Relaxed structures: Tl2SiSe3

Biaxial strain was applied to Tl2SiSe3 in the (001) plane. Positive strain is tensile. The atoms and the rest of the lattice relaxed, so that the only stress is the imposed one.

Tl2SiSe3 (P-1), relaxed in HSE06:
{"group": "P-1", "cell": {"a": 7.097, "b": 7.115, "c": 8.842, "alpha": 89.69, "beta": 67.89, "gamma": 67.49}, "sites": [["Se", "2i", 0.0103, 0.1288, 0.2296], ["Se", "2i", 0.2478, 0.3046, 0.5984], ["Se", "2i", 0.2573, 0.4711, 0.994], ["Si", "2i", 0.0678, 0.5479, 0.8223], ["Tl", "2i", 0.2259, 0.679, 0.4002], ["Tl", "2i", 0.3631, 0.9583, 0.8318]]}

Tl2SiSe3 (P-1), -0.8% biaxial strain in the (001) plane, relaxed in HSE06:
{"group": "P-1", "cell": {"a": 7.038, "b": 7.061, "c": 8.886, "alpha": 89.82, "beta": 67.9, "gamma": 67.49}, "sites": [["Se", "2i", 0.014, 0.127, 0.2293], ["Se", "2i", 0.2503, 0.3021, 0.5995], ["Se", "2i", 0.2587, 0.4734, 0.9933], ["Si", "2i", 0.0672, 0.5474, 0.8228], ["Tl", "2i", 0.2289, 0.6786, 0.4021], ["Tl", "2i", 0.3654, 0.9556, 0.8327]]}

Tl2SiSe3 (P-1), -0.8% biaxial strain in the (001) plane, relaxed in PBEsol:
{"group": "P-1", "cell": {"a": 6.724, "b": 6.744, "c": 8.706, "alpha": 111.69, "beta": 90.93, "gamma": 113.25}, "sites": [["Se", "2i", 0.1098, 0.979, 0.2316], ["Se", "2i", 0.278, 0.7355, 0.5899], ["Se", "2i", 0.4707, 0.7269, 0.9909], ["Si", "2i", 0.4542, 0.0674, 0.181], ["Tl", "2i", 0.0599, 0.3884, 0.1662], ["Tl", "2i", 0.3277, 0.2452, 0.6015]]}

Tl2SiSe3 (P-1), -0.8% biaxial strain in the (001) plane, relaxed in r2SCAN:
{"group": "P-1", "cell": {"a": 6.923, "b": 6.93, "c": 8.828, "alpha": 111.69, "beta": 90.48, "gamma": 113.12}, "sites": [["Se", "2i", 0.1202, 0.9828, 0.2295], ["Se", "2i", 0.2913, 0.7424, 0.5955], ["Se", "2i", 0.4724, 0.737, 0.9938], ["Si", "2i", 0.4536, 0.0678, 0.1792], ["Tl", "2i", 0.0561, 0.3809, 0.1686], ["Tl", "2i", 0.3222, 0.2377, 0.601]]}

Tl2SiSe3 (P-1), -1.6% biaxial strain in the (001) plane, relaxed in HSE06:
{"group": "P-1", "cell": {"a": 6.979, "b": 7.004, "c": 8.924, "alpha": 89.96, "beta": 67.96, "gamma": 67.48}, "sites": [["Se", "2i", 0.0172, 0.1251, 0.2291], ["Se", "2i", 0.2525, 0.2993, 0.6005], ["Se", "2i", 0.2603, 0.4747, 0.9926], ["Si", "2i", 0.0667, 0.5469, 0.8231], ["Tl", "2i", 0.2309, 0.6783, 0.4038], ["Tl", "2i", 0.3684, 0.9524, 0.8337]]}

Tl2SiSe3 (P-1), -1.6% biaxial strain in the (001) plane, relaxed in PBEsol:
{"group": "P-1", "cell": {"a": 6.67, "b": 6.688, "c": 8.778, "alpha": 111.84, "beta": 91.04, "gamma": 113.26}, "sites": [["Se", "2i", 0.108, 0.9745, 0.2311], ["Se", "2i", 0.2751, 0.7354, 0.5916], ["Se", "2i", 0.4707, 0.7239, 0.9877], ["Si", "2i", 0.4548, 0.0656, 0.1803], ["Tl", "2i", 0.0626, 0.3901, 0.166], ["Tl", "2i", 0.3287, 0.2457, 0.5986]]}

Tl2SiSe3 (P-1), -1.6% biaxial strain in the (001) plane, relaxed in r2SCAN:
{"group": "P-1", "cell": {"a": 6.867, "b": 6.872, "c": 8.876, "alpha": 111.58, "beta": 90.71, "gamma": 113.12}, "sites": [["Se", "2i", 0.1184, 0.9785, 0.2289], ["Se", "2i", 0.2883, 0.7418, 0.5967], ["Se", "2i", 0.4732, 0.7349, 0.9921], ["Si", "2i", 0.4541, 0.0663, 0.1786], ["Tl", "2i", 0.0586, 0.3833, 0.1681], ["Tl", "2i", 0.323, 0.2385, 0.5986]]}

Tl2SiSe3 (P-1), -2.4% biaxial strain in the (001) plane, relaxed in HSE06:
{"group": "P-1", "cell": {"a": 6.932, "b": 6.947, "c": 8.967, "alpha": 90.06, "beta": 112.08, "gamma": 112.5}, "sites": [["Se", "2i", 0.0208, 0.8776, 0.7719], ["Se", "2i", 0.253, 0.7036, 0.3979], ["Se", "2i", 0.2622, 0.5248, 0.0084], ["Si", "2i", 0.0659, 0.453, 0.1763], ["Tl", "2i", 0.2322, 0.3218, 0.5936], ["Tl", "2i", 0.371, 0.0501, 0.1658]]}

Tl2SiSe3 (P-1), -2.4% biaxial strain in the (001) plane, relaxed in PBEsol:
{"group": "P-1", "cell": {"a": 6.616, "b": 6.643, "c": 8.813, "alpha": 111.61, "beta": 91.33, "gamma": 113.23}, "sites": [["Se", "2i", 0.1061, 0.9715, 0.2305], ["Se", "2i", 0.2721, 0.7364, 0.5926], ["Se", "2i", 0.4704, 0.7221, 0.9862], ["Si", "2i", 0.4551, 0.0639, 0.1798], ["Tl", "2i", 0.0643, 0.3923, 0.1656], ["Tl", "2i", 0.3297, 0.2472, 0.5964]]}

Tl2SiSe3 (P-1), -2.4% biaxial strain in the (001) plane, relaxed in r2SCAN:
{"group": "P-1", "cell": {"a": 6.811, "b": 6.826, "c": 8.926, "alpha": 111.51, "beta": 90.98, "gamma": 113.1}, "sites": [["Se", "2i", 0.1164, 0.9746, 0.2278], ["Se", "2i", 0.2857, 0.7422, 0.5978], ["Se", "2i", 0.4731, 0.7326, 0.9899], ["Si", "2i", 0.4545, 0.0646, 0.1779], ["Tl", "2i", 0.0608, 0.3854, 0.1679], ["Tl", "2i", 0.3233, 0.2393, 0.5958]]}

Tl2SiSe3 (P-1), -2.4% biaxial strain in the (001) plane, other dimensions held, relaxed in HSE06:
{"group": "P-1", "cell": {"a": 6.932, "b": 6.948, "c": 8.811, "alpha": 89.64, "beta": 68.34, "gamma": 67.52}, "sites": [["Se", "2i", 0.0132, 0.1235, 0.2327], ["Se", "2i", 0.2545, 0.2967, 0.5988], ["Se", "2i", 0.2607, 0.4751, 0.9952], ["Si", "2i", 0.0684, 0.5463, 0.8211], ["Tl", "2i", 0.2367, 0.6792, 0.3991], ["Tl", "2i", 0.3717, 0.9502, 0.8363]]}

Tl2SiSe3 (P-1), -2.4% biaxial strain in the (001) plane, other dimensions held, relaxed in PBEsol:
{"group": "P-1", "cell": {"a": 6.616, "b": 6.643, "c": 8.615, "alpha": 111.28, "beta": 90.65, "gamma": 113.23}, "sites": [["Se", "2i", 0.1064, 0.9786, 0.2358], ["Se", "2i", 0.2728, 0.7345, 0.5885], ["Se", "2i", 0.4733, 0.7251, 0.9915], ["Si", "2i", 0.4554, 0.0671, 0.1831], ["Tl", "2i", 0.0629, 0.3914, 0.1632], ["Tl", "2i", 0.3289, 0.2537, 0.6045]]}

Tl2SiSe3 (P-1), -2.4% biaxial strain in the (001) plane, other dimensions held, relaxed in r2SCAN:
{"group": "P-1", "cell": {"a": 6.812, "b": 6.826, "c": 8.749, "alpha": 111.36, "beta": 90.22, "gamma": 113.09}, "sites": [["Se", "2i", 0.1166, 0.9822, 0.2331], ["Se", "2i", 0.2865, 0.7401, 0.5943], ["Se", "2i", 0.4746, 0.7349, 0.9945], ["Si", "2i", 0.4546, 0.0679, 0.1809], ["Tl", "2i", 0.06, 0.3855, 0.1661], ["Tl", "2i", 0.3223, 0.2456, 0.604]]}
